Relaxed structures: CoNiCuAl3

In CoNiCuAl3, every Co atom was replaced by Rh or Ir. Each began in the structure of CoNiCuAl3, and the atoms and the lattice relaxed within its symmetry.

IrNiCuAl3 (Cmcm), held on the lattice of CoNiCuAl3, relaxed in r2SCAN:
{"group": "Cmcm", "cell": {"a": 4.134, "b": 8.449, "c": 8.364}, "sites": [["Al", "4c", 0, 0.1527, 0.25], ["Al", "8f", 0, 0.3379, 0.5091], ["Cu", "4c", 0, 0.4827, 0.25], ["Ir", "4a", 0, 0, 0], ["Ni", "4c", 0, 0.1902, 0.75]]}

IrNiCuAl3 (Cmcm), held on the lattice of CoNiCuAl3, relaxed in PBEsol:
{"group": "Cmcm", "cell": {"a": 4.139, "b": 8.419, "c": 8.377}, "sites": [["Al", "4c", 0, 0.1522, 0.25], ["Al", "8f", 0, 0.3379, 0.5096], ["Cu", "4c", 0, 0.4824, 0.25], ["Ir", "4a", 0, 0, 0], ["Ni", "4c", 0, 0.1898, 0.75]]}
